Crystal record: Ga4SbAs2P (P-42m)

This crystal was derived from AlAs (F-43m) by replacing 25% of the As by P in an ordered pattern, then replacing 33.3% of the As by Sb in an ordered pattern, then replacing Al by Ga.

We optimised the atoms and lattice with plane-wave PBEsol in Quantum ESPRESSO, keeping the symmetry. We then ran G0W0@PBE (VASP) and mBJ (VASP) on the result. For comparison we relaxed it with the machine-learned potential PET-OMAD-S+D3(BJ).

Computing times, on virtual CPUs of a shared server
Method | k-points | One run
PBEsol (Quantum ESPRESSO) | 5×5×5 | 4.4 min on 4 CPUs
mBJ (VASP) | 5×5×5 | not given
HSE06@PBE (GPAW) | 3×3×3 | not given
G0W0@PBE (VASP) | 2×2×2 | not given
PET-OMAD-S+D3(BJ) | n/a | under 1 s on 1 CPU
One run is the wall time to compute the 8-atom cell from scratch, at fixed geometry with those k-points, plus any analysis of its bands, orbitals and charges, which differs between methods.

The G0W0@PBE gap is rough, as its k-mesh is coarse. The formation energy's elemental references include orthorhombic P.

The crystal is tetragonal, P-42m (No. 111), with a = 5.723 Å, c = 5.715 Å. Its sites are Ga 4n (0.237, 0.237, 0.247); P 1c (0, 0, 1/2); Sb 1b (1/2, 1/2, 1/2); As 2e (0, 1/2, 0). Ga has 2 As at 2.47, 1 P at 2.40 and 1 Sb at 2.57 Å.

Property | Method and value
Band gap (eV) | PBEsol gives 0.11, G0W0@PBE gives 0.75, mBJ gives 1.02
Formation energy (eV/atom) | PBEsol gives −0.252, PET-OMAD-S+D3(BJ) gives −0.214
Volume per atom (Å³) | PBEsol gives 23.40, PET-OMAD-S+D3(BJ) gives 22.64
Bulk modulus (GPa) | PET-OMAD-S+D3(BJ) gives 68
Harmonic-mean electron mass (m_e) | mBJ gives 0.119
Harmonic-mean hole mass (m_e) | mBJ gives 0.18
Highest TO phonon at Γ (cm⁻¹) | PET-OMAD-S+D3(BJ) gives 337

The PBEsol gap is so narrow that the bands may be crossed or inverted.

At 0 K, local-orbital PBE+D3 in the program CP2K finds no imaginary vibration at the zone centre.